Relaxed structures: Fe3Co4Ge

In Fe3Co4Ge at 8 GPa, every Co atom was replaced by Ni or Rh. Each began in the structure of Fe3Co4Ge, and the atoms and the lattice relaxed at 8 GPa within its symmetry.

Fe3Co4Ge (P4/mmm), at 8 GPa, spin-polarized, relaxed in AM05 (VASP):
{"group": "P4/mmm", "cell": {"a": 3.916, "c": 5.582}, "sites": [["Co", "4i", 0, 0.5, 0.249], ["Fe", "1a", 0, 0, 0], ["Fe", "1b", 0, 0, 0.5], ["Fe", "1c", 0.5, 0.5, 0], ["Ge", "1d", 0.5, 0.5, 0.5]]}

Fe3Ni4Ge (P4/mmm), at 8 GPa, spin-polarized, relaxed in r2SCAN (our DFT code):
{"group": "P4/mmm", "cell": {"a": 3.537, "c": 6.998}, "sites": [["Fe", "1a", 0, 0, 0], ["Fe", "1b", 0, 0, 0.5], ["Fe", "1c", 0.5, 0.5, 0], ["Ge", "1d", 0.5, 0.5, 0.5], ["Ni", "4i", 0, 0.5, 0.2496]]}

Fe3Ni4Ge (P4/mmm), at 8 GPa, spin-polarized, relaxed in PBEsol (our DFT code):
{"group": "P4/mmm", "cell": {"a": 3.475, "c": 7.039}, "sites": [["Fe", "1a", 0, 0, 0], ["Fe", "1b", 0, 0, 0.5], ["Fe", "1c", 0.5, 0.5, 0], ["Ge", "1d", 0.5, 0.5, 0.5], ["Ni", "4i", 0, 0.5, 0.2466]]}

Fe3Rh4Ge (P4/mmm), at 8 GPa, spin-polarized, relaxed in r2SCAN (our DFT code):
{"group": "P4/mmm", "cell": {"a": 4.066, "c": 6.291}, "sites": [["Fe", "1a", 0, 0, 0], ["Fe", "1b", 0, 0, 0.5], ["Fe", "1c", 0.5, 0.5, 0], ["Ge", "1d", 0.5, 0.5, 0.5], ["Rh", "4i", 0, 0.5, 0.2581]]}

Fe3Rh4Ge (P4/mmm), at 8 GPa, spin-polarized, relaxed in PBEsol (our DFT code):
{"group": "P4/mmm", "cell": {"a": 4.035, "c": 6.223}, "sites": [["Fe", "1a", 0, 0, 0], ["Fe", "1b", 0, 0, 0.5], ["Fe", "1c", 0.5, 0.5, 0], ["Ge", "1d", 0.5, 0.5, 0.5], ["Rh", "4i", 0, 0.5, 0.2573]]}

Fe3Rh4Ge (P4/mmm), at 8 GPa, spin-polarized, relaxed in AM05 (VASP):
{"group": "P4/mmm", "cell": {"a": 4.054, "c": 6.13}, "sites": [["Fe", "1a", 0, 0, 0], ["Fe", "1b", 0, 0, 0.5], ["Fe", "1c", 0.5, 0.5, 0], ["Ge", "1d", 0.5, 0.5, 0.5], ["Rh", "4i", 0, 0.5, 0.2568]]}

Fe3Rh4Ge (P4/mmm), at 8 GPa, spin-polarized, relaxed in HSE06 (our DFT code):
{"group": "P4/mmm", "cell": {"a": 4.07, "c": 6.317}, "sites": [["Fe", "1a", 0, 0, 0], ["Fe", "1b", 0, 0, 0.5], ["Fe", "1c", 0.5, 0.5, 0], ["Ge", "1d", 0.5, 0.5, 0.5], ["Rh", "4i", 0, 0.5, 0.2604]]}
